Relaxed structures from a DFT study of F on Ge's site in GeSi (F-43m)

They can include metastable forms and reference structures, such as a clean host or a free molecule. Learned potentials proposed many of the starting structures, and made any amorphous part.

A periodic cell (FGe26Si27, charge -1), relaxed in r2SCAN:
54
Lattice="-8.3202 0 8.3202 0 8.3202 8.3202 -8.3202 8.3202 0" pbc="T T T"
Ge -2.813 2.78 0.041
Ge -8.402 5.801 2.648
Ge -2.668 0.166 2.696
Ge -5.643 2.861 2.834
Ge -2.793 5.563 2.818
Ge -5.579 8.33 2.831
Ge -8.333 11.105 2.848
Si -4.202 4.202 4.22
Si -6.952 6.931 4.206
Si -9.754 9.813 4.276
Ge -13.665 8.319 5.366
Ge -11.026 5.541 5.518
Ge -5.608 5.539 5.62
Ge -2.81 8.338 5.605
Ge -8.33 8.356 5.575
Ge -2.817 2.868 5.668
Si -6.978 4.104 6.995
Si -9.699 6.948 6.959
Si -4.195 6.936 6.964
Si -12.517 9.707 6.98
Si -6.946 9.75 6.968
Si -9.702 12.601 6.994
Ge -13.799 5.523 8.319
Ge -8.321 11.16 8.346
Ge -8.339 5.535 8.364
Ge -2.62 5.814 8.391
Ge -11.09 8.331 8.35
Ge -5.554 8.357 8.353
Ge -14.018 10.957 8.398
Si -9.347 16.131 9.358
Si -6.935 6.949 9.724
Si -12.493 6.963 9.742
Si -9.702 9.746 9.724
Si -12.435 12.489 9.658
Si -6.976 12.601 9.733
Si -9.734 4.16 9.76
Si -15.558 9.455 9.811
Si -4.246 9.808 9.776
Ge -8.327 8.334 11.113
Ge -11.084 11.134 11.111
Ge -13.809 13.869 11.051
Si -12.288 15.251 12.319
Si -9.722 6.97 12.517
Si -12.467 9.724 12.49
Si -6.957 9.708 12.542
Si -15.201 12.493 12.461
Si -9.624 12.485 12.464
Ge -8.292 5.538 13.825
Ge -13.852 11.099 13.883
Ge -8.386 10.952 14.041
Si -14.952 15.112 14.986
Si -12.427 12.484 15.235
Si -9.771 9.462 15.581
F -15.746 16.287 15.841

A periodic cell (FGe63Si64, charge -1), relaxed in r2SCAN:
128
Lattice="-11.0936 0 11.0936 0 11.0936 11.0936 -11.0936 11.0936 0" pbc="T T T"
Ge -2.819 2.803 0.014
Ge -11.123 8.595 2.592
Ge -2.69 0.144 2.684
Ge -5.606 2.84 2.797
Ge -0.016 2.807 2.818
Ge -8.349 5.613 2.766
Ge -2.788 5.567 2.788
Ge -8.344 11.108 2.79
Si -4.183 4.192 4.184
Si -6.947 6.965 4.173
Si -9.7 9.71 4.178
Si -12.511 12.564 4.216
Ge -5.434 0.031 5.436
Ge -13.819 8.358 5.491
Ge -11.096 11.129 5.539
Ge -8.345 2.787 5.571
Ge -2.794 2.837 5.603
Ge -5.567 5.577 5.567
Ge -8.34 8.325 5.58
Si -4.173 6.966 6.947
Si -12.468 9.733 6.926
Si -6.944 9.725 6.941
Si -15.265 12.507 6.948
Si -9.705 12.507 6.926
Si -6.951 4.173 6.952
Si -9.717 6.916 6.958
Si -12.477 15.315 6.959
Ge -5.572 2.787 8.349
Ge -13.838 5.548 8.298
Ge -2.767 5.614 8.349
Ge -16.578 8.322 8.272
Ge -11.097 8.335 8.324
Ge -5.581 8.327 8.338
Ge -13.858 11.118 8.315
Ge -8.322 11.127 8.324
Ge -2.792 11.112 8.339
Ge -11.083 13.905 8.315
Ge -8.366 5.502 8.366
Si -9.751 4.071 9.75
Si -12.472 6.933 9.71
Si -6.958 6.918 9.717
Si -15.236 9.72 9.695
Si -9.706 9.726 9.704
Si -4.174 9.711 9.697
Si -18.062 12.464 9.716
Si -12.473 12.512 9.699
Si -6.925 12.508 9.707
Si -15.253 15.284 9.704
Si -9.701 15.298 9.701
Si -12.48 18.121 9.732
Ge -11.102 5.532 11.105
Ge -16.62 5.557 11.08
Ge -19.343 8.289 11.066
Ge -13.862 8.328 11.091
Ge -8.324 8.337 11.097
Ge -2.588 8.603 11.122
Ge -16.633 11.101 11.083
Ge -11.09 11.121 11.089
Ge -5.538 11.126 11.093
Ge -13.86 13.898 11.09
Ge -8.317 13.905 11.082
Ge -16.631 16.661 11.108
Ge -11.082 16.704 11.081
Ge -19.587 13.68 11.167
Si -12.13 21.651 12.134
Si -18.076 15.184 12.447
Si -15.148 18.14 12.408
Si -12.504 4.168 12.502
Si -9.708 6.935 12.473
Si -15.258 6.953 12.484
Si -18.035 9.736 12.476
Si -12.471 9.72 12.472
Si -6.924 9.732 12.469
Si -15.246 12.496 12.468
Si -9.701 12.514 12.472
Si -4.223 12.566 12.509
Si -12.467 15.302 12.46
Si -6.959 15.314 12.476
Si -9.729 18.119 12.476
Si -21.122 12.229 12.581
Ge -8.298 5.545 13.837
Ge -5.489 8.355 13.815
Ge -13.839 16.715 13.838
Ge -16.651 8.345 13.867
Ge -11.09 8.329 13.863
Ge -13.859 11.109 13.859
Ge -8.316 11.118 13.855
Ge -16.63 13.884 13.859
Ge -11.093 13.902 13.855
Si -15.131 20.844 15.129
Si -9.694 9.72 15.237
Si -18.022 12.494 15.24
Si -12.467 12.497 15.243
Si -20.781 15.279 15.244
Si -15.22 15.293 15.218
Si -17.975 18.039 15.188
Si -12.412 18.137 15.153
Si -12.483 6.953 15.259
Si -15.252 9.726 15.252
Si -6.947 12.503 15.264
Si -9.702 15.281 15.251
Ge -11.078 5.561 16.625
Ge -8.273 8.319 16.578
Ge -16.643 11.11 16.641
Ge -11.085 11.101 16.631
Ge -19.402 13.887 16.63
Ge -13.86 13.884 16.626
Ge -16.614 16.662 16.61
Ge -11.107 16.657 16.631
Ge -13.867 8.346 16.65
Si -17.881 20.782 17.878
Si -12.478 9.737 18.034
Si -15.242 12.496 18.017
Si -18.001 15.271 18.002
Si -20.759 18.032 17.976
Si -15.192 18.037 17.974
Si -9.713 12.461 18.058
Si -12.45 15.184 18.075
Ge -19.238 22.161 19.24
Ge -11.071 8.297 19.352
Ge -16.63 13.886 19.401
Ge -19.389 16.654 19.389
Ge -11.164 13.68 19.581
Si -20.524 20.649 20.53
Si -15.242 15.277 20.781
Si -17.967 18.024 20.757
Si -12.578 12.23 21.116
F -21.319 21.817 21.368

A periodic cell (FGe26Si27, charge -3), relaxed in r2SCAN:
54
Lattice="-8.3202 0 8.3202 0 8.3202 8.3202 -8.3202 8.3202 0" pbc="T T T"
Ge -5.498 2.837 2.722
Ge -2.742 0.023 2.752
Ge -8.32 5.437 2.922
Si -4.115 4.242 4.127
Si -6.912 7.003 4.101
Si -9.649 9.766 4.114
Ge -2.72 2.833 5.514
Ge -5.499 5.641 5.52
Ge -8.308 8.342 5.533
Ge -8.24 2.696 5.627
Ge -11.088 5.505 5.583
Si -6.865 4.212 6.891
Si -9.691 6.948 6.93
Si -4.076 7.003 6.929
Si -12.444 9.749 6.87
Si -6.913 9.744 6.929
Si -9.678 12.554 6.938
Ge -10.945 2.72 8.234
Ge -5.613 2.69 8.28
Ge -8.294 5.544 8.314
Ge -11.098 8.34 8.305
Ge -5.514 8.342 8.32
Ge -8.313 11.125 8.329
Ge -11.233 13.746 8.349
F -8.816 15.476 8.762
Si -15.587 9.513 9.227
Si -9.713 4.185 9.717
Si -6.906 6.947 9.709
Si -12.537 6.999 9.7
Si -9.692 9.714 9.713
Si -4.095 9.772 9.655
Si -12.577 12.345 9.724
Si -6.919 12.563 9.684
Si -9.893 14.945 9.909
Ge -14.001 8.487 10.929
Ge -8.24 2.741 10.979
Ge -11.065 5.656 11.065
Ge -8.283 8.339 11.114
Ge -11.113 11.033 11.146
Ge -13.881 13.826 11.111
Si -12.419 15.222 12.442
Si -9.693 6.992 12.535
Si -12.484 9.605 12.522
Si -6.846 9.756 12.452
Si -15.3 12.485 12.517
Si -9.691 12.356 12.597
Ge -13.794 16.616 13.808
Ge -13.827 11.112 13.854
Ge -10.892 8.48 14.022
Ge -16.558 14.006 13.953
Si -12.495 12.489 15.329
Si -15.388 15.696 15.353
Si -9.141 9.479 15.594
Ge -13.958 14.028 16.549

A periodic cell (FGe26Si27, charge -3), relaxed in r2SCAN:
54
Lattice="-8.3202 0 8.3202 0 8.3202 8.3202 -8.3202 8.3202 0" pbc="T T T"
Ge -5.476 2.812 2.672
Si -6.877 6.995 4.04
Si -4.089 4.214 4.073
Si -9.662 9.704 4.06
Ge -8.234 2.748 5.52
Ge -2.69 2.813 5.464
Ge -5.471 5.626 5.458
Ge -8.289 8.314 5.483
Ge -5.621 0.012 5.62
Si -6.83 4.204 6.833
Si -12.416 9.758 6.845
Si -9.674 6.926 6.886
Si -4.054 7.004 6.857
Si -6.889 9.714 6.874
Si -9.626 12.534 6.868
Ge -5.502 2.772 8.252
Ge -8.268 5.519 8.26
Ge -2.779 5.511 8.27
Ge -11.08 8.321 8.26
Ge -5.495 8.317 8.274
Ge -8.286 11.099 8.274
Si -15.446 9.523 9.133
F -9.144 16.301 9.275
Si -12.505 6.94 9.631
Si -4.071 9.71 9.641
Si -6.884 12.536 9.614
Si -9.675 4.136 9.653
Si -6.893 6.927 9.663
Si -9.669 9.697 9.66
Si -12.47 12.448 9.68
Si -9.952 15.042 9.967
Ge -13.935 8.446 10.865
Ge -16.552 10.967 10.889
Ge -11.031 5.607 11.002
Ge -8.269 8.319 11.069
Ge -11.077 11.049 11.075
Ge -13.884 13.809 11.085
Ge -8.283 13.796 11.115
Ge -11.248 16.586 11.232
Si -12.46 9.62 12.44
Si -6.845 9.752 12.405
Si -15.303 12.413 12.432
Si -9.658 6.936 12.477
Si -9.675 12.416 12.494
Si -12.6 15.201 12.597
Ge -13.807 11.085 13.796
Ge -10.886 8.449 13.911
Ge -11.089 13.802 13.878
Ge -16.497 13.975 13.907
Si -12.446 12.412 15.297
Si -9.122 9.484 15.44
Si -15.543 15.734 15.51
Ge -10.893 10.956 16.521
Ge -13.939 13.983 16.468

A periodic cell (FGe26Si27, charge -2, atomic moments summing to 0.5 μB), relaxed in r2SCAN:
54
Lattice="-8.3202 0 8.3202 0 8.3202 8.3202 -8.3202 8.3202 0" pbc="T T T"
Ge -2.759 2.778 0.047
Ge -5.479 5.494 0.031
Ge -0.121 2.648 2.694
Ge -5.571 2.819 2.846
Ge -8.325 5.621 2.827
Ge -2.827 5.638 2.834
Ge -11.127 8.331 2.872
Si -4.187 4.232 4.238
Si -6.895 6.995 4.191
Si -9.786 9.756 4.268
Ge -5.518 11.035 5.536
Ge -11.084 5.526 5.577
Ge -5.529 5.644 5.638
Ge -13.878 8.314 5.563
Ge -8.337 8.333 5.583
Ge -8.353 2.792 5.66
Ge -2.833 2.831 5.662
Si -6.904 4.189 6.979
Si -9.721 6.946 6.979
Si -4.071 6.998 7.008
Si -12.553 9.73 7.015
Si -6.929 9.713 6.974
Si -9.689 12.54 6.984
F -8.024 15.579 7.634
Ge -8.335 5.543 8.367
Ge -11.127 8.327 8.362
Ge -5.526 8.339 8.38
Ge -14.056 10.969 8.417
Ge -8.316 11.11 8.36
Ge -10.942 14.029 8.438
Si -16.007 9.345 9.364
Si -6.933 6.941 9.745
Si -9.72 9.725 9.745
Si -12.459 12.453 9.658
Si -9.778 4.223 9.781
Si -12.571 7.015 9.767
Si -4.167 9.755 9.788
Si -6.949 12.528 9.755
Si -9.482 15.591 9.796
Ge -14.068 8.499 10.989
Ge -8.322 8.33 11.138
Ge -11.118 11.096 11.138
Ge -13.856 13.801 11.067
Si -15.248 12.291 12.339
Si -12.455 9.612 12.496
Si -6.972 9.749 12.548
Si -9.689 12.475 12.503
Si -12.512 15.205 12.508
Si -9.702 6.973 12.564
Ge -16.621 13.684 13.695
Ge -10.939 8.445 14.057
Si -15.117 14.946 15.042
Si -12.455 12.427 15.269
Si -9.443 9.681 15.638

A periodic cell (FGe63Si64, charge -2, atomic moments summing to 0.5 μB), relaxed in r2SCAN:
128
Lattice="-11.0936 0 11.0936 0 11.0936 11.0936 -11.0936 11.0936 0" pbc="T T T"
Ge -0.101 2.661 2.677
Ge -5.565 2.782 2.793
Ge -8.336 5.564 2.781
Ge -2.816 5.587 2.792
Ge -11.108 8.371 2.773
Ge -5.596 8.355 2.765
Ge -13.896 11.097 2.826
Si -4.183 4.181 4.183
Si -6.951 6.957 4.174
Si -9.684 9.726 4.15
Si -12.547 12.508 4.213
Ge -0.021 5.426 5.439
Ge -11.113 11.085 5.536
Ge -8.329 13.815 5.497
Ge -8.341 2.779 5.566
Ge -2.824 2.789 5.601
Ge -11.104 5.555 5.557
Ge -5.563 5.568 5.566
Ge -8.322 8.349 5.569
Ge -2.772 8.346 5.573
Si -6.95 4.177 6.949
Si -9.704 6.943 6.94
Si -12.494 9.703 6.934
Si -6.904 9.716 6.95
Si -9.716 12.465 6.925
Si -4.16 6.953 6.952
Si -15.303 12.479 6.964
Si -12.498 15.262 6.953
Ge -8.319 5.571 8.345
Ge -11.106 8.315 8.326
Ge -13.888 11.085 8.322
Ge -8.316 11.09 8.326
Ge -5.521 13.831 8.309
Ge -11.1 13.854 8.316
Ge -8.306 16.579 8.285
Ge -11.125 2.771 8.381
Ge -5.595 2.77 8.354
Ge -5.498 8.363 8.361
Ge -13.866 16.668 8.352
Si -9.686 4.154 9.714
Si -12.494 6.925 9.711
Si -6.903 6.952 9.715
Si -15.277 9.7 9.708
Si -9.709 9.703 9.709
Si -4.07 9.743 9.744
Si -18.096 12.486 9.743
Si -12.492 12.475 9.706
Si -6.916 12.469 9.714
Si -9.706 15.236 9.705
Si -15.269 15.262 9.711
Si -12.453 18.07 9.719
Ge -13.865 2.788 11.1
Ge -11.11 5.525 11.094
Ge -13.886 8.313 11.094
Ge -8.319 8.314 11.099
Ge -16.678 11.081 11.09
Ge -11.101 11.086 11.095
Ge -5.518 11.095 11.111
Ge -13.88 13.862 11.091
Ge -8.313 13.854 11.097
Ge -16.638 16.641 11.117
Ge -11.086 16.639 11.085
Ge -5.538 16.61 11.092
Ge -19.634 13.692 11.155
Ge -13.686 19.58 11.175
Si -21.556 12.114 12.116
Si -18.097 15.166 12.412
Si -15.172 18.077 12.446
Si -12.54 4.197 12.511
Si -9.716 6.916 12.473
Si -15.298 6.956 12.485
Si -12.495 9.704 12.481
Si -6.923 9.704 12.48
Si -18.107 9.753 12.493
Si -15.278 12.473 12.47
Si -9.709 12.475 12.483
Si -4.158 12.507 12.509
Si -12.483 15.254 12.473
Si -6.949 15.262 12.492
Si -9.725 18.048 12.482
Si -12.245 21.136 12.538
Ge -19.64 11.198 13.702
Ge -19.43 16.576 13.826
Ge -16.625 19.387 13.844
Ge -11.103 8.307 13.86
Ge -13.885 11.089 13.865
Ge -8.319 11.083 13.87
Ge -16.688 13.84 13.852
Ge -11.097 13.865 13.866
Ge -13.874 16.632 13.865
Si -20.836 15.124 15.139
Si -9.712 9.693 15.246
Si -18.091 12.4 15.176
Si -15.267 15.217 15.233
Si -18.022 17.974 15.201
Si -12.475 18.03 15.234
Si -12.493 6.944 15.267
Si -15.271 9.707 15.261
Si -12.485 12.474 15.251
Si -6.953 12.485 15.27
Si -9.719 15.264 15.26
Si -15.281 20.785 15.265
Ge -16.634 11.117 16.645
Ge -11.092 11.083 16.64
Ge -5.569 11.078 16.646
Ge -13.869 13.854 16.648
Ge -16.642 16.608 16.622
Ge -19.403 19.362 16.588
Ge -13.871 19.398 16.633
Si -20.774 17.872 17.88
Si -9.744 12.496 18.047
Si -18.018 15.19 17.991
Si -12.474 15.236 18.034
Si -15.256 18.004 18.013
Si -18.045 20.764 18.007
Si -12.462 9.723 18.068
Si -15.172 12.43 18.08
Ge -22.154 19.237 19.229
Ge -8.32 11.085 19.385
Ge -13.872 16.621 19.411
Ge -16.641 19.389 19.4
Ge -13.692 11.176 19.58
Si -20.649 20.503 20.552
Si -15.253 15.233 20.802
Si -18.001 17.963 20.774
Si -12.224 12.478 21.137
F -21.866 21.152 21.446
Ge -19.351 19.343 22.175

A periodic cell (FGe26Si27, charge -2, atomic moments summing to 0.5 μB), relaxed in r2SCAN:
54
Lattice="-8.3202 0 8.3202 0 8.3202 8.3202 -8.3202 8.3202 0" pbc="T T T"
Ge -5.518 2.828 2.763
Ge -8.341 5.495 2.865
Si -4.125 4.242 4.146
Si -6.923 7.022 4.083
Si -9.678 9.735 4.102
Ge -2.701 2.843 5.503
Ge -5.528 5.651 5.505
Ge -13.829 8.348 5.546
Ge -8.327 8.336 5.529
Ge -8.314 2.791 5.576
Si -6.897 4.232 6.874
Si -9.708 6.954 6.935
Si -4.12 6.992 6.945
Si -6.941 9.735 6.934
Si -12.415 9.77 6.871
Si -9.693 12.555 6.961
Ge -5.656 2.668 8.221
Ge -11.025 2.791 8.3
Ge -2.972 5.391 8.344
Ge -13.868 5.636 8.328
Ge -8.313 5.551 8.315
Ge -11.102 8.343 8.318
Ge -5.55 8.34 8.332
Ge -8.325 11.122 8.338
F -9.037 15.694 8.764
Si -15.631 9.362 8.97
Si -9.708 4.197 9.74
Si -6.941 6.951 9.722
Si -9.712 9.727 9.725
Si -4.137 9.753 9.685
Si -12.65 12.32 9.726
Si -6.933 12.539 9.709
Si -12.496 7.003 9.757
Si -9.981 14.955 9.892
Ge -8.28 2.654 10.912
Ge -14.016 8.504 10.905
Ge -11.047 5.65 11.12
Ge -2.829 8.315 11.126
Ge -8.307 8.352 11.128
Ge -11.148 11.049 11.136
Ge -13.94 13.811 11.12
Si -12.514 9.625 12.512
Si -6.899 9.768 12.486
Si -9.738 12.433 12.528
Si -15.352 12.456 12.507
Si -12.521 15.214 12.488
Si -9.682 7.008 12.577
Ge -13.871 11.106 13.853
Ge -11.114 13.853 13.898
Ge -10.95 8.46 14.026
Ge -16.567 14.044 14.026
Si -12.509 12.481 15.289
Si -9.361 9.685 15.521
Si -15.229 15.614 15.51

A periodic cell (FGe63Si64, charge -2, atomic moments summing to 0.5 μB), relaxed in r2SCAN:
128
Lattice="-11.0936 0 11.0936 0 11.0936 11.0936 -11.0936 11.0936 0" pbc="T T T"
Ge -5.529 2.784 2.75
Ge -8.316 5.571 2.753
Si -4.144 4.183 4.139
Si -6.92 6.962 4.138
Si -9.701 9.757 4.077
Si -12.45 12.49 4.084
Ge -8.302 2.789 5.527
Ge -2.74 2.777 5.495
Ge -5.528 5.574 5.526
Ge -8.33 8.361 5.491
Ge -11.102 11.089 5.504
Si -6.911 4.188 6.907
Si -9.703 6.964 6.887
Si -4.142 6.961 6.929
Si -12.482 9.706 6.905
Si -6.93 9.717 6.908
Si -15.225 12.488 6.881
Si -9.718 12.479 6.902
Si -12.475 15.27 6.912
Ge -11.088 2.794 8.318
Ge -5.491 2.8 8.267
Ge -8.3 5.596 8.274
Ge -2.74 5.583 8.315
Ge -11.097 8.32 8.298
Ge -5.522 8.357 8.314
Ge -19.367 11.107 8.296
Ge -13.867 11.091 8.295
Ge -8.325 11.097 8.297
Ge -11.096 13.868 8.299
Si -9.676 4.205 9.641
Si -17.971 12.519 9.637
Si -12.479 6.929 9.689
Si -6.92 6.955 9.688
Si -15.256 9.709 9.689
Si -9.709 9.712 9.688
Si -4.121 9.736 9.716
Si -12.482 12.483 9.688
Si -6.938 12.483 9.694
Si -15.234 15.275 9.686
Si -9.717 15.262 9.696
Si -12.465 18.079 9.726
Ge -8.409 2.675 10.988
Ge -13.808 2.771 11.059
Ge -5.65 5.444 11.069
Ge -11.093 5.531 11.072
Ge -16.634 5.56 11.081
Ge -13.862 8.322 11.076
Ge -8.329 8.316 11.079
Ge -19.42 8.379 11.076
Ge -16.651 11.094 11.07
Ge -11.096 11.095 11.081
Ge -5.55 11.093 11.088
Ge -13.873 13.862 11.08
Ge -8.322 13.874 11.082
Ge -11.102 16.647 11.095
Ge -14.041 19.256 11.113
F -11.82 21.241 11.51
Si -21.157 12.127 11.716
Si -4.143 12.497 12.442
Si -18.139 15.14 12.438
Si -12.476 4.16 12.493
Si -15.248 6.949 12.477
Si -9.715 6.924 12.466
Si -18.037 9.732 12.497
Si -12.481 9.712 12.474
Si -6.942 9.701 12.47
Si -15.265 12.476 12.467
Si -9.707 12.486 12.47
Si -12.486 15.246 12.474
Si -6.93 15.269 12.466
Si -15.391 17.89 12.501
Si -9.71 18.056 12.46
Si -12.742 20.508 12.65
Ge -11.037 2.6 13.635
Ge -19.584 11.199 13.632
Ge -8.364 5.488 13.846
Ge -13.844 5.577 13.863
Ge -11.09 8.322 13.862
Ge -5.602 8.275 13.873
Ge -16.62 8.355 13.86
Ge -13.865 11.102 13.864
Ge -8.319 11.094 13.859
Ge -2.823 11.082 13.882
Ge -16.694 13.826 13.851
Ge -11.091 13.866 13.867
Ge -13.903 16.588 13.877
Ge -11.114 19.341 13.934
Si -18.112 12.411 15.177
Si -6.92 12.491 15.231
Si -20.874 15.169 15.173
Si -9.696 15.268 15.236
Si -15.29 20.768 15.247
Si -12.475 6.96 15.278
Si -15.24 9.725 15.276
Si -9.709 9.715 15.256
Si -12.474 12.48 15.263
Si -15.292 15.198 15.255
Si -18.084 17.981 15.254
Si -12.509 17.964 15.284
Ge -16.643 11.127 16.634
Ge -5.551 11.085 16.626
Ge -19.433 13.848 16.584
Ge -22.164 16.647 16.633
Ge -16.662 16.614 16.633
Ge -11.095 16.614 16.65
Ge -13.887 19.391 16.64
Ge -8.347 8.302 16.65
Ge -13.828 8.371 16.683
Ge -11.079 11.104 16.662
Ge -13.882 13.84 16.659
Si -9.681 12.513 18.026
Si -18.055 15.226 18.007
Si -12.481 15.236 18.025
Si -15.274 18.007 18.025
Si -18.026 20.792 18.004
Si -12.445 9.753 18.11
Si -15.207 12.438 18.098
Si -20.84 18.085 18.1
Ge -16.637 13.863 19.402
Ge -19.421 16.643 19.401
Ge -13.874 16.623 19.406
Ge -16.653 19.403 19.408
Ge -13.704 11.188 19.579
Ge -22.106 19.591 19.588
Si -15.25 15.238 20.805
Si -18.052 18.036 20.805
Si -12.143 12.484 21.048
Si -20.751 21.148 21.039

A periodic cell (FGe26Si27, charge -2, atomic moments summing to 0.5 μB), relaxed in r2SCAN:
54
Lattice="-8.3202 0 8.3202 0 8.3202 8.3202 -8.3202 8.3202 0" pbc="T T T"
Ge -2.855 5.515 2.747
Ge -0.046 2.785 2.753
Ge -5.583 8.319 2.778
Si -4.256 4.139 4.143
Si -7.07 6.912 4.051
Si -9.773 9.678 4.105
Ge -2.859 2.72 5.499
Ge -5.676 5.546 5.483
Ge -0.042 5.479 5.489
Ge -8.374 8.314 5.517
Ge -2.861 8.302 5.522
Ge -5.584 11.077 5.539
Si -9.756 6.947 6.941
Si -4.25 6.897 6.872
Si -6.983 9.686 6.92
Si -9.766 12.423 6.857
Si -6.969 4.147 6.966
Si -12.552 9.748 6.995
Ge -2.563 5.762 8.209
Ge -8.363 5.554 8.332
Ge -11.137 8.334 8.342
Ge -5.583 8.308 8.312
Ge -2.855 11 8.337
Ge -8.357 11.091 8.306
Ge -5.646 13.817 8.331
F -15.563 9.339 8.397
Ge -13.63 11.409 8.409
Si -9.163 15.809 8.624
Si -9.777 4.139 9.67
Si -12.555 6.927 9.68
Si -6.969 6.942 9.723
Si -9.739 9.726 9.724
Si -4.232 9.671 9.786
Si -14.983 10.008 9.806
Si -7.041 12.497 9.771
Si -12.218 12.773 9.763
Ge -8.597 14.06 10.852
Ge -11.035 16.541 10.986
Ge -5.508 5.627 11.127
Ge -8.372 8.311 11.123
Ge -5.675 11.058 11.125
Ge -11.065 11.152 11.143
Si -15.236 12.479 12.429
Si -9.782 6.901 12.466
Si -12.503 9.726 12.46
Si -9.65 12.517 12.545
Si -7.026 9.688 12.579
Si -12.528 15.348 12.587
Ge -11.143 13.854 13.888
Ge -8.436 10.977 14.037
Ge -14.062 16.624 14.075
Si -12.521 12.454 15.273
Si -9.789 9.415 15.444
Si -15.581 15.156 15.441

A periodic cell (FGe26Si27, atomic moments summing to 0.5 μB), relaxed in r2SCAN:
54
Lattice="-8.3202 0 8.3202 0 8.3202 8.3202 -8.3202 8.3202 0" pbc="T T T"
Ge -2.818 5.504 2.778
Ge -8.354 11.068 2.785
Ge -5.503 8.312 2.868
Si -4.209 4.125 4.165
Si -6.967 6.92 4.163
Si -9.74 9.663 4.152
Ge -2.835 2.705 5.53
Ge -5.598 5.51 5.545
Ge -8.378 13.794 5.539
Ge -8.349 8.298 5.558
Ge -2.779 8.264 5.594
Ge -5.558 11.07 5.577
Si -4.207 6.886 6.938
Si -6.963 9.684 6.947
Si -9.772 12.409 6.92
Si -6.967 4.137 6.958
Si -9.736 6.924 6.957
Si -12.528 9.679 6.965
Ge -8.351 5.526 8.339
Ge -11.125 8.303 8.347
Ge -5.581 8.284 8.325
Ge -8.356 11.066 8.326
Ge -2.814 11.054 8.34
Ge -11.108 13.84 8.316
Ge -13.835 11.142 8.353
Ge -5.595 13.852 8.354
F -15.834 8.732 8.799
Si -9.67 15.269 9.553
Si -9.74 4.133 9.713
Si -12.513 6.923 9.732
Si -6.967 6.915 9.724
Si -9.736 9.692 9.73
Si -4.214 9.684 9.722
Si -6.978 12.453 9.726
Si -15.101 9.797 9.84
Si -12.466 12.492 9.756
Ge -2.767 8.292 11.032
Ge -8.361 8.287 11.113
Ge -11.097 11.083 11.137
Ge -5.603 11.059 11.111
Ge -13.894 13.857 11.114
Ge -8.369 13.888 11.06
Si -9.748 6.89 12.485
Si -6.991 9.687 12.504
Si -15.26 12.437 12.486
Si -9.718 12.482 12.512
Si -12.515 15.238 12.502
Si -12.447 9.693 12.554
Ge -5.65 8.309 13.934
Ge -8.37 11.047 13.921
Ge -11.123 13.861 13.889
Si -9.738 9.623 15.322
Si -12.503 12.47 15.274
Si -15.346 15.145 15.265
